Relaxed structures: GePbCSn

In GePbCSn, every Pb atom was replaced by Ti, Nb or Ta. Each began in the structure of GePbCSn, and the atoms and the lattice relaxed within its symmetry.

GePbCSn (Pmm2), unstable to distortion according to a learned potential, relaxed in PBE (GPAW):
{"group": "Pmm2", "cell": {"a": 3.65, "b": 4.271, "c": 6.209}, "sites": [["C", "1a", 0, 0, 0.0063], ["Ge", "1d", 0.5, 0.5, 0.467], ["Pb", "1b", 0, 0.5, 0.8179], ["Sn", "1c", 0.5, 0, 0.2087]]}

GeTaCSn (Pmm2), held on the lattice of GePbCSn, relaxed in PBE (GPAW):
{"group": "Pmm2", "cell": {"a": 3.651, "b": 4.271, "c": 6.208}, "sites": [["C", "1a", 0, 0, 0.944], ["Ge", "1d", 0.5, 0.5, 0.5324], ["Sn", "1c", 0.5, 0, 0.1671], ["Ta", "1b", 0, 0.5, 0.8565]]}
